Relaxed structures from a DFT study of interstitial C in Sc2O3 (Ia-3)

They can include metastable forms and reference structures, such as a clean host or a free molecule. Learned potentials proposed many of the starting structures, and made any amorphous part.

A periodic cell (CO48Sc32, charge +2), relaxed in r2SCAN:
81
Lattice="0 0 -9.8336 0 9.8336 0 9.8336 0 0" pbc="T T T"
Sc 7.329 2.074 -9.785
Sc 0.017 4.955 -9.819
Sc 7.38 7.025 -9.821
Sc 2.489 7.703 -9.818
Sc 0 9.746 -9.782
Sc 4.938 9.818 -9.82
O 3.53 1.285 -8.905
O 6.317 3.619 -8.887
O 1.394 6.221 -8.93
O 8.444 8.522 -8.868
O 0.935 3.506 -8.622
O 5.875 6.298 -8.551
O 8.918 1.38 -8.538
O 3.655 3.979 -8.486
O 3.995 8.44 -8.544
O 6.206 0.921 -8.425
O 8.567 5.842 -8.417
O 1.304 8.884 -8.412
Sc 4.913 2.46 -7.764
Sc 0.019 7.367 -7.737
Sc 2.199 4.967 -7.45
Sc 7.042 4.921 -7.378
Sc 2.819 9.83 -7.379
Sc 7.718 9.821 -7.37
Sc 0.037 2.474 -7.052
Sc 4.95 7.383 -7.037
O 1.307 0.956 -6.252
O 3.671 5.891 -6.316
O 6.224 8.889 -6.279
O 4.026 1.391 -6.229
O 5.819 3.535 -6.236
O 8.563 3.953 -6.232
O 1.028 6.377 -6.246
O 8.908 8.41 -6.196
O 1.55 3.678 -6.065
O 8.433 1.269 -5.865
O 6.345 6.202 -5.863
O 3.537 8.563 -5.867
Sc 2.588 2.208 -5.056
Sc 0.117 5.019 -5.057
Sc 7.221 2.739 -5.023
Sc 9.789 9.752 -5.003
Sc 4.932 4.958 -4.914
Sc 2.511 7.072 -4.917
Sc 7.368 7.694 -4.896
Sc 4.904 9.805 -4.905
O 6.252 1.269 -3.983
C 0.087 2.996 -4.022
O 3.555 3.664 -3.997
O 8.474 6.111 -3.973
O 1.403 8.65 -3.956
O 0.721 1.88 -3.732
O 3.522 0.986 -3.554
O 6.247 3.958 -3.558
O 1.315 5.906 -3.558
O 3.995 6.331 -3.627
O 5.864 8.43 -3.616
O 8.553 8.881 -3.529
O 8.747 3.051 -3.428
Sc 4.901 2.463 -2.812
Sc 0.009 7.369 -2.801
Sc 2.803 4.929 -2.47
Sc 7.022 9.825 -2.45
Sc 7.684 4.941 -2.42
Sc 2.203 9.751 -2.385
Sc 4.94 7.359 -2.103
Sc 9.796 2.397 -1.68
O 1.279 3.977 -1.403
O 6.222 5.844 -1.408
O 3.658 8.879 -1.394
O 8.523 0.86 -1.295
O 5.846 1.386 -1.289
O 3.985 3.536 -1.312
O 8.882 6.316 -1.291
O 0.971 8.399 -1.268
O 1.433 1.227 -0.944
O 8.405 3.64 -0.881
O 3.545 6.2 -0.94
O 6.322 8.533 -0.931
Sc 2.506 2.817 -0.005
Sc 4.937 4.91 -0.014

A periodic cell (CO48Sc32, charge +4), relaxed in r2SCAN:
81
Lattice="0 0 -9.8336 0 9.8336 0 9.8336 0 0" pbc="T T T"
Sc 2.517 2.815 -9.814
Sc 9.814 4.96 -9.801
Sc 7.358 7.054 -9.81
Sc 0.004 9.774 -9.814
O 1.403 6.239 -8.955
O 3.542 1.289 -8.907
O 6.32 3.623 -8.919
O 8.444 8.547 -8.881
O 8.903 1.397 -8.568
O 5.853 6.301 -8.56
O 3.987 8.435 -8.556
O 6.222 0.926 -8.453
O 3.667 3.991 -8.475
O 1.017 3.585 -8.374
O 8.554 5.863 -8.415
O 1.292 8.899 -8.427
Sc 4.945 2.455 -7.78
Sc 0.001 7.387 -7.771
Sc 2.224 5.079 -7.556
Sc 7.014 4.923 -7.404
Sc 2.826 9.817 -7.402
Sc 7.697 9.808 -7.394
Sc 9.77 2.402 -7.098
Sc 4.933 7.37 -7.044
O 1.345 1.03 -6.281
O 4.095 1.341 -6.251
O 8.539 3.966 -6.279
O 3.65 5.854 -6.298
O 1.001 6.274 -6.276
O 6.221 8.877 -6.31
O 5.823 3.525 -6.234
O 8.914 8.367 -6.205
O 8.463 1.253 -5.86
O 6.34 6.202 -5.868
O 3.524 8.538 -5.868
O 1.008 3.404 -5.135
Sc 9.663 5.251 -5.056
Sc 2.748 2.036 -4.996
Sc 7.236 2.738 -5.038
Sc 9.824 9.704 -5.028
Sc 4.955 4.955 -4.912
Sc 2.497 7.038 -4.904
Sc 7.329 7.733 -4.902
Sc 4.948 9.758 -4.92
C 0.361 2.813 -4.205
O 6.287 1.261 -3.992
O 3.56 3.628 -4.044
O 1.413 8.627 -3.958
O 8.366 6.213 -3.909
O 0.81 1.712 -3.691
O 9.131 3.343 -3.694
O 3.588 0.943 -3.553
O 6.327 3.931 -3.554
O 1.22 5.879 -3.578
O 3.964 6.298 -3.624
O 5.86 8.422 -3.622
O 8.573 8.917 -3.556
Sc 4.954 2.467 -2.799
Sc 0.001 7.409 -2.76
Sc 2.778 4.927 -2.466
Sc 7.034 9.819 -2.462
Sc 7.662 4.985 -2.375
Sc 2.186 9.771 -2.391
Sc 4.92 7.367 -2.113
Sc 9.806 2.429 -1.764
O 8.541 0.907 -1.352
O 6.204 5.865 -1.401
O 3.647 8.891 -1.405
O 5.852 1.384 -1.302
O 3.964 3.533 -1.327
O 1.275 3.974 -1.32
O 8.892 6.325 -1.252
O 0.97 8.439 -1.276
O 3.523 6.199 -0.958
O 1.413 1.269 -0.947
O 8.42 3.644 -0.939
O 6.313 8.541 -0.948
Sc 7.319 2.088 0
Sc 4.928 4.916 -0.028
Sc 2.5 7.73 -0.012
Sc 4.941 9.819 0

A periodic cell (CO48Sc32), relaxed in r2SCAN:
81
Lattice="0 0 -9.8336 0 9.8336 0 9.8336 0 0" pbc="T T T"
Sc 2.449 2.807 -9.823
Sc 9.813 0.196 -9.715
O 3.646 1.336 -9.003
O 6.278 3.678 -8.935
O 1.377 6.279 -8.883
O 8.478 8.596 -8.881
O 8.646 1.632 -8.64
O 0.923 3.596 -8.592
O 5.867 6.332 -8.563
O 4.025 8.427 -8.598
O 6.177 0.935 -8.461
O 3.615 4.006 -8.461
O 8.533 5.867 -8.465
O 1.293 8.895 -8.145
Sc 4.95 2.498 -7.776
C 1.026 0.447 -7.73
Sc 9.764 7.325 -7.668
Sc 7.733 0.044 -7.396
Sc 3.072 0.061 -7.448
Sc 2.095 4.916 -7.392
Sc 7.027 4.921 -7.397
Sc 9.822 2.398 -7.171
Sc 4.934 7.379 -7.027
O 8.553 3.985 -6.351
O 1.297 0.592 -6.305
O 3.624 5.856 -6.326
O 6.222 8.91 -6.331
O 4.015 1.448 -6.217
O 5.872 3.54 -6.237
O 0.935 6.272 -6.199
O 8.869 8.414 -6.167
O 8.487 1.289 -5.878
O 1.395 3.531 -5.923
O 6.311 6.206 -5.868
O 3.587 8.527 -5.827
Sc 7.397 2.817 -4.96
Sc 2.488 2.102 -4.921
Sc 0.014 4.876 -4.939
Sc 4.914 4.917 -4.947
Sc 2.467 7.036 -4.93
Sc 7.371 7.706 -4.918
Sc 4.944 9.829 -4.919
Sc 9.765 9.788 -4.834
O 6.34 1.297 -4.009
O 3.506 3.619 -4.017
O 8.468 6.197 -4
O 1.389 8.534 -3.936
O 0.94 1.395 -3.676
O 8.892 3.519 -3.66
O 6.204 3.987 -3.555
O 3.989 6.303 -3.645
O 5.861 8.449 -3.64
O 3.633 0.941 -3.54
O 1.298 5.845 -3.535
O 8.538 8.855 -3.483
Sc 4.914 2.467 -2.847
Sc 0.027 7.368 -2.777
Sc 7.041 0.016 -2.47
Sc 2.813 4.915 -2.477
Sc 7.717 4.942 -2.497
Sc 2.099 0.007 -2.44
Sc 0.001 2.485 -2.138
Sc 4.922 7.386 -2.138
O 8.548 0.989 -1.42
O 5.827 1.384 -1.36
O 1.294 4.002 -1.413
O 6.2 5.876 -1.413
O 3.638 8.893 -1.428
O 3.989 3.545 -1.316
O 8.884 6.339 -1.3
O 0.947 8.49 -1.206
O 1.392 1.331 -0.978
O 8.437 3.683 -0.998
O 3.498 6.231 -0.959
O 6.342 8.554 -0.973
Sc 4.966 0.01 -0.054
Sc 7.297 2.203 -0.108
Sc 0.005 4.95 -0.035
Sc 4.899 4.953 -0.019
Sc 7.384 7.059 -0.016
Sc 2.484 7.725 -0.027

A periodic cell (CO48Sc32, charge +1, atomic moments summing to 0.7 μB), relaxed in r2SCAN:
81
Lattice="0 0 -9.8336 0 9.8336 0 9.8336 0 0" pbc="T T T"
Sc 9.784 0.172 -9.802
O 3.595 1.312 -8.961
O 6.274 3.669 -8.928
O 1.373 6.286 -8.881
O 8.49 8.598 -8.88
O 8.645 1.587 -8.627
O 0.925 3.585 -8.597
O 5.872 6.327 -8.562
O 4.015 8.416 -8.587
O 6.145 0.934 -8.461
O 3.615 4.001 -8.468
O 8.536 5.863 -8.46
O 1.314 8.933 -8.122
Sc 4.935 2.503 -7.763
C 1 0.411 -7.731
Sc 9.764 7.315 -7.674
Sc 3.155 0.001 -7.392
Sc 7.696 0.041 -7.401
Sc 2.105 4.923 -7.396
Sc 7.022 4.917 -7.4
Sc 9.771 2.485 -7.161
Sc 4.949 7.344 -7.022
O 1.298 0.607 -6.385
O 8.553 3.991 -6.35
O 3.627 5.851 -6.32
O 6.21 8.905 -6.324
O 4.005 1.429 -6.2
O 5.87 3.532 -6.23
O 0.938 6.274 -6.202
O 8.868 8.431 -6.184
O 8.497 1.294 -5.894
O 1.384 3.532 -5.934
O 6.32 6.199 -5.868
O 3.603 8.527 -5.828
Sc 2.493 2.13 -4.906
Sc 7.391 2.812 -4.949
Sc 0.018 4.891 -4.927
Sc 4.923 4.918 -4.938
Sc 2.465 7.035 -4.927
Sc 7.378 7.704 -4.921
Sc 4.958 9.829 -4.884
Sc 9.768 9.792 -4.845
O 6.347 1.292 -4
O 3.509 3.627 -4.011
O 8.474 6.206 -3.997
O 1.392 8.542 -3.947
O 0.947 1.4 -3.696
O 8.89 3.527 -3.663
O 6.207 3.984 -3.55
O 3.988 6.305 -3.646
O 5.876 8.445 -3.634
O 3.638 0.951 -3.531
O 1.3 5.854 -3.536
O 8.55 8.87 -3.499
Sc 4.923 2.472 -2.836
Sc 0.026 7.371 -2.779
Sc 2.106 0.013 -2.454
Sc 7.045 0.008 -2.467
Sc 2.814 4.922 -2.476
Sc 7.715 4.947 -2.492
Sc 0.004 2.5 -2.152
Sc 4.926 7.38 -2.139
O 8.552 0.987 -1.426
O 5.831 1.383 -1.351
O 1.293 4.003 -1.417
O 6.202 5.88 -1.407
O 3.632 8.889 -1.428
O 3.989 3.545 -1.315
O 8.886 6.341 -1.298
O 0.938 8.496 -1.205
O 1.386 1.33 -0.983
O 8.441 3.678 -0.993
O 3.499 6.229 -0.959
O 6.335 8.56 -0.964
Sc 4.946 0.014 -0.067
Sc 7.293 2.2 -0.096
Sc 2.459 2.816 -0.013
Sc 0.005 4.954 -0.043
Sc 4.905 4.952 -0.02
Sc 7.386 7.062 -0.017
Sc 2.485 7.715 -0.04

A periodic cell (CO48Sc32, charge +3, atomic moments summing to 0.7 μB), relaxed in r2SCAN:
81
Lattice="0 0 -9.8336 0 9.8336 0 9.8336 0 0" pbc="T T T"
Sc 7.35 2.095 -9.831
Sc 2.505 2.817 -9.804
Sc 9.817 4.947 -9.795
Sc 7.367 7.048 -9.815
Sc 0.014 9.806 -9.812
O 3.538 1.292 -8.898
O 6.328 3.627 -8.913
O 1.414 6.227 -8.934
O 8.463 8.54 -8.905
O 8.912 1.403 -8.563
O 5.857 6.306 -8.557
O 3.986 8.438 -8.555
O 6.215 0.928 -8.463
O 3.665 3.994 -8.462
O 1.003 3.572 -8.373
O 8.555 5.867 -8.416
O 1.301 8.896 -8.431
Sc 4.951 2.456 -7.765
Sc 0.005 7.391 -7.759
Sc 2.202 5.051 -7.519
Sc 7.02 4.924 -7.392
Sc 2.823 9.824 -7.389
Sc 7.688 9.794 -7.416
Sc 9.767 2.408 -7.031
Sc 4.926 7.369 -7.039
O 1.326 0.995 -6.288
O 8.534 3.979 -6.283
O 3.646 5.853 -6.292
O 0.994 6.268 -6.254
O 6.212 8.868 -6.316
O 4.07 1.359 -6.235
O 5.838 3.525 -6.221
O 8.916 8.373 -6.204
O 8.353 1.204 -5.923
O 6.336 6.204 -5.863
O 3.526 8.543 -5.86
O 1.064 3.426 -5.172
Sc 2.703 2.051 -4.955
Sc 7.279 2.75 -5.007
Sc 9.712 5.192 -4.998
Sc 9.806 9.75 -5.008
Sc 4.958 4.949 -4.908
Sc 2.493 7.043 -4.897
Sc 7.34 7.734 -4.908
Sc 4.954 9.778 -4.923
C 0.212 2.656 -4.443
O 6.294 1.27 -3.977
O 3.585 3.626 -4.022
O 1.4 8.628 -3.969
O 8.38 6.213 -3.912
O 0.822 1.665 -3.708
O 9.113 3.356 -3.715
O 3.972 6.302 -3.62
O 5.862 8.431 -3.62
O 3.604 0.942 -3.54
O 6.312 3.945 -3.54
O 1.245 5.909 -3.543
O 8.562 8.918 -3.548
Sc 4.96 2.47 -2.791
Sc 0.002 7.418 -2.761
Sc 2.782 4.92 -2.466
Sc 7.039 9.83 -2.454
Sc 7.683 4.973 -2.386
Sc 2.169 9.789 -2.41
Sc 4.921 7.372 -2.109
Sc 0.001 2.456 -1.863
O 8.558 0.927 -1.362
O 6.214 5.862 -1.402
O 3.638 8.897 -1.409
O 5.862 1.388 -1.293
O 3.97 3.532 -1.309
O 1.287 3.989 -1.306
O 8.9 6.322 -1.251
O 0.97 8.451 -1.279
O 1.418 1.286 -0.962
O 8.438 3.642 -0.952
O 3.528 6.2 -0.954
O 6.312 8.545 -0.943
Sc 4.931 4.918 -0.021
Sc 2.494 7.732 -0.013
Sc 4.931 9.829 -0.003

A periodic cell (CO48Sc32, charge +2), relaxed in r2SCAN:
81
Lattice="0 0 -9.8336 0 9.8336 0 9.8336 0 0" pbc="T T T"
O 3.554 1.288 -8.914
O 6.284 3.645 -8.905
O 1.353 6.294 -8.856
O 8.485 8.52 -8.903
O 8.83 1.536 -8.661
O 0.939 3.566 -8.565
O 3.952 8.411 -8.563
O 3.619 3.978 -8.452
O 5.844 6.316 -8.545
O 6.211 0.931 -8.443
O 8.511 5.806 -8.447
O 1.239 9.076 -8.175
Sc 4.941 2.478 -7.742
Sc 9.71 7.227 -7.665
C 0.487 0.002 -7.379
Sc 7.835 0.005 -7.376
Sc 2.115 4.916 -7.377
Sc 6.973 4.916 -7.376
Sc 3.12 9.832 -7.374
Sc 9.706 2.602 -7.09
Sc 4.942 7.354 -7.008
O 1.238 0.734 -6.559
O 8.513 4.026 -6.306
O 3.619 5.855 -6.301
O 6.218 8.901 -6.311
O 3.951 1.422 -6.188
O 5.841 3.52 -6.207
O 0.938 6.265 -6.189
O 8.844 8.313 -6.098
O 1.353 3.537 -5.901
O 8.487 1.317 -5.847
O 6.288 6.191 -5.846
O 3.561 8.545 -5.835
Sc 4.954 0.002 -4.894
Sc 2.494 2.16 -4.861
Sc 7.357 2.812 -4.908
Sc 4.906 4.918 -4.916
Sc 9.832 4.909 -4.885
Sc 2.456 7.027 -4.91
Sc 7.328 7.678 -4.883
Sc 9.706 9.79 -4.775
O 6.317 1.291 -3.977
O 3.498 3.629 -3.98
O 8.446 6.19 -3.957
O 1.365 8.551 -3.967
O 0.942 1.386 -3.688
O 8.881 3.519 -3.64
O 3.968 6.302 -3.627
O 5.829 8.452 -3.618
O 3.63 0.957 -3.514
O 6.188 3.974 -3.526
O 1.289 5.854 -3.518
O 8.518 8.868 -3.458
Sc 4.916 2.466 -2.796
Sc 9.832 7.344 -2.781
Sc 2.122 0.002 -2.457
Sc 2.803 4.915 -2.46
Sc 7.7 4.919 -2.462
Sc 6.979 9.833 -2.458
Sc -0.001 2.494 -2.138
Sc 4.917 7.369 -2.124
O 8.517 0.967 -1.461
O 1.287 3.981 -1.401
O 6.187 5.86 -1.393
O 3.63 8.879 -1.405
O 5.826 1.382 -1.303
O 3.97 3.533 -1.292
O 8.883 6.313 -1.281
O 0.94 8.45 -1.226
O 8.443 3.646 -0.967
O 1.361 1.284 -0.948
O 3.497 6.205 -0.943
O 6.314 8.543 -0.938
Sc 9.703 0.048 -0.138
Sc 2.495 7.674 -0.058
Sc 4.951 0.001 -0.025
Sc 7.322 2.162 -0.038
Sc 2.456 2.807 -0.011
Sc 4.905 4.919 -0.002
Sc 9.83 4.923 -0.033
Sc 7.359 7.022 -0.012

A periodic cell (CO48Sc32, charge +2), relaxed in r2SCAN:
81
Lattice="0 0 -9.8336 0 9.8336 0 9.8336 0 0" pbc="T T T"
Sc 7.339 2.073 -9.783
Sc 2.504 2.803 -9.825
Sc 0.011 4.942 -9.811
Sc 7.379 7.026 -9.822
Sc 2.48 7.704 -9.819
Sc 0 9.753 -9.776
Sc 4.929 9.816 -9.823
O 3.53 1.276 -8.888
O 6.32 3.613 -8.88
O 1.378 6.223 -8.933
O 8.44 8.521 -8.866
O 0.939 3.506 -8.605
O 5.877 6.295 -8.551
O 8.917 1.377 -8.519
O 3.665 3.972 -8.485
O 3.986 8.435 -8.541
O 6.204 0.916 -8.427
O 8.559 5.838 -8.425
O 1.296 8.876 -8.401
Sc 4.914 2.451 -7.753
Sc 0.006 7.35 -7.732
Sc 2.211 4.976 -7.466
Sc 7.044 4.914 -7.377
Sc 2.816 9.817 -7.369
Sc 7.712 9.813 -7.366
Sc 0.045 2.465 -7.01
Sc 4.948 7.378 -7.035
O 8.558 3.95 -6.254
O 3.671 5.887 -6.311
O 6.216 8.878 -6.272
O 1.308 0.945 -6.234
O 4.02 1.384 -6.213
O 5.821 3.522 -6.227
O 0.984 6.336 -6.222
O 8.887 8.383 -6.201
O 1.616 3.707 -6.069
O 6.335 6.185 -5.86
O 3.53 8.547 -5.858
O 8.433 1.241 -5.844
Sc 2.575 2.188 -5.042
Sc 7.233 2.735 -5.02
Sc 0.128 4.938 -5.045
Sc 9.805 9.695 -4.998
Sc 4.932 4.943 -4.912
Sc 2.501 7.038 -4.915
Sc 7.368 7.668 -4.892
Sc 4.902 9.79 -4.895
C 0.081 2.645 -4.205
O 6.266 1.256 -3.977
O 3.56 3.645 -3.979
O 8.487 6.091 -3.979
O 1.405 8.587 -3.957
O 0.649 1.607 -3.618
O 6.272 3.935 -3.556
O 1.312 5.83 -3.557
O 3.992 6.31 -3.621
O 5.865 8.42 -3.613
O 3.524 0.979 -3.546
O 8.9 3.128 -3.517
O 8.559 8.848 -3.526
Sc 4.913 2.444 -2.8
Sc 0.016 7.332 -2.8
Sc 2.821 4.912 -2.453
Sc 7.686 4.945 -2.422
Sc 2.166 9.759 -2.4
Sc 7.034 9.81 -2.448
Sc 4.93 7.361 -2.102
Sc 9.809 2.408 -1.698
O 1.291 3.965 -1.389
O 6.219 5.846 -1.413
O 3.64 8.883 -1.4
O 8.529 0.869 -1.298
O 5.852 1.371 -1.284
O 3.995 3.523 -1.3
O 8.883 6.306 -1.287
O 0.961 8.399 -1.269
O 1.429 1.228 -0.925
O 8.405 3.635 -0.907
O 3.545 6.197 -0.932
O 6.312 8.531 -0.931
Sc 4.944 4.904 -0.011

A periodic cell (CO48Sc32, charge +1, atomic moments summing to 0.7 μB), relaxed in r2SCAN:
81
Lattice="0 0 -9.8336 0 9.8336 0 9.8336 0 0" pbc="T T T"
Sc 9.827 0.012 -9.817
Sc 9.799 4.929 -9.814
Sc 2.437 7.744 -9.82
O 3.479 1.282 -8.926
O 6.333 3.659 -8.885
O 1.369 6.218 -8.887
O 8.436 8.552 -8.888
O 6.231 0.899 -8.537
O 8.892 1.389 -8.527
O 0.901 3.539 -8.519
O 3.596 4.034 -8.5
O 5.851 6.338 -8.545
O 3.966 8.439 -8.541
O 8.519 5.872 -8.407
O 1.288 8.919 -8.41
Sc 4.906 2.463 -8.044
Sc 9.829 7.394 -7.719
Sc 2.083 4.91 -7.363
Sc 7.034 4.968 -7.414
Sc 2.807 9.811 -7.383
Sc 7.69 9.826 -7.369
Sc 9.808 2.459 -7.008
Sc 4.887 7.352 -7.016
O 4.504 1.214 -6.378
O 1.4 1.019 -6.278
O 8.401 3.937 -6.281
O 3.583 5.849 -6.277
O 6.206 8.808 -6.296
O 0.895 6.319 -6.2
O 8.893 8.444 -6.204
O 5.567 3.205 -6.094
C 4.353 2.505 -5.887
O 8.454 1.271 -5.842
O 1.28 3.683 -5.826
O 6.258 6.102 -5.838
O 3.496 8.554 -5.846
Sc 0.019 0.001 -4.921
Sc 9.758 4.949 -4.91
Sc 2.397 7.038 -4.911
Sc 7.38 7.693 -4.924
Sc 2.37 2.288 -4.803
Sc 7.383 2.74 -4.845
Sc 4.795 4.952 -4.825
Sc 4.929 9.716 -4.822
O 1.377 8.557 -3.96
O 6.298 1.241 -3.94
O 8.395 6.204 -3.948
O 3.377 3.739 -3.777
O 3.591 0.958 -3.573
O 0.878 1.399 -3.598
O 8.856 3.52 -3.616
O 3.926 6.359 -3.61
O 5.884 8.387 -3.61
O 6.155 3.956 -3.542
O 1.223 5.882 -3.514
O 8.54 8.902 -3.544
Sc 4.865 2.462 -2.79
Sc 9.798 7.397 -2.783
Sc 2.084 0.017 -2.462
Sc 7.683 4.917 -2.447
Sc 2.718 4.994 -2.372
Sc 7.038 9.826 -2.448
Sc 9.806 2.466 -2.087
Sc 4.902 7.381 -2.095
O 8.535 0.938 -1.379
O 1.239 3.999 -1.358
O 6.183 5.869 -1.399
O 3.611 8.905 -1.413
O 5.83 1.404 -1.292
O 8.865 6.314 -1.271
O 0.922 8.452 -1.271
O 3.963 3.535 -1.239
O 1.367 1.303 -0.936
O 8.414 3.638 -0.933
O 3.521 6.25 -0.902
O 6.298 8.546 -0.943
Sc 7.392 2.091 -0.017
Sc 2.401 2.834 -0.007
Sc 4.893 4.965 -0.019
Sc 7.364 7.052 -0.002
Sc 4.91 9.803 -0.032

A periodic cell (CO48Sc32), relaxed in r2SCAN:
81
Lattice="0 0 -9.8336 0 9.8336 0 9.8336 0 0" pbc="T T T"
Sc 2.437 2.774 -9.801
Sc 4.872 4.894 -9.821
Sc 9.813 4.87 -9.802
Sc 7.351 6.99 -9.82
Sc 2.445 7.686 -9.818
Sc 4.897 9.78 -9.822
O 3.515 1.247 -8.882
O 6.178 3.618 -8.947
O 1.371 6.175 -8.881
O 8.409 8.545 -8.854
C 8.993 1.533 -8.622
O 6.226 0.901 -8.458
O 0.991 3.517 -8.482
O 5.849 6.28 -8.532
O 3.958 8.395 -8.531
O 3.604 3.954 -8.42
O 8.533 5.828 -8.425
O 1.267 8.847 -8.447
O 8.452 2.639 -8.328
Sc 4.907 2.434 -7.739
Sc 9.824 7.34 -7.701
Sc 7.027 4.838 -7.387
Sc 2.111 4.907 -7.358
Sc 2.778 9.804 -7.364
Sc 7.647 9.739 -7.303
Sc 4.896 7.316 -7.017
Sc 0.069 2.521 -6.849
O 3.628 5.827 -6.288
O 6.185 8.842 -6.298
O 1.313 0.895 -6.234
O 3.979 1.356 -6.199
O 5.858 3.478 -6.21
O 8.531 4.059 -6.163
O 0.944 6.308 -6.179
O 8.866 8.397 -6.179
O 8.432 1.264 -5.879
O 6.304 6.156 -5.86
O 3.512 8.51 -5.851
O 1.441 3.644 -5.775
Sc 2.476 2.065 -4.887
Sc 7.372 2.795 -4.896
Sc 0.002 4.925 -4.857
Sc 4.916 4.881 -4.912
Sc 2.46 7.003 -4.89
Sc 7.359 7.658 -4.893
Sc 4.887 9.801 -4.909
Sc 9.827 9.796 -4.896
O 6.286 1.253 -3.994
O 3.53 3.594 -3.961
O 1.384 8.522 -3.958
O 8.43 6.184 -3.937
O 0.934 1.363 -3.608
O 8.9 3.501 -3.61
O 3.977 6.264 -3.619
O 5.828 8.391 -3.636
O 3.614 0.894 -3.514
O 6.199 3.941 -3.511
O 1.29 5.856 -3.476
O 8.523 8.846 -3.526
Sc 4.891 2.43 -2.81
Sc 9.815 7.345 -2.792
Sc 6.987 9.783 -2.485
Sc 2.795 4.878 -2.439
Sc 7.705 4.896 -2.442
Sc 2.092 9.807 -2.443
Sc 9.811 2.43 -2.108
Sc 4.895 7.338 -2.102
O 8.499 0.913 -1.495
O 1.272 3.943 -1.36
O 6.185 5.833 -1.38
O 3.606 8.859 -1.38
O 5.763 1.311 -1.326
O 3.951 3.487 -1.279
O 8.887 6.284 -1.256
O 0.93 8.396 -1.292
O 8.416 3.613 -0.979
O 1.336 1.247 -0.898
O 3.488 6.182 -0.945
O 6.297 8.504 -0.933
Sc 7.266 2.101 -0.134
Sc 9.795 9.725 -0.06
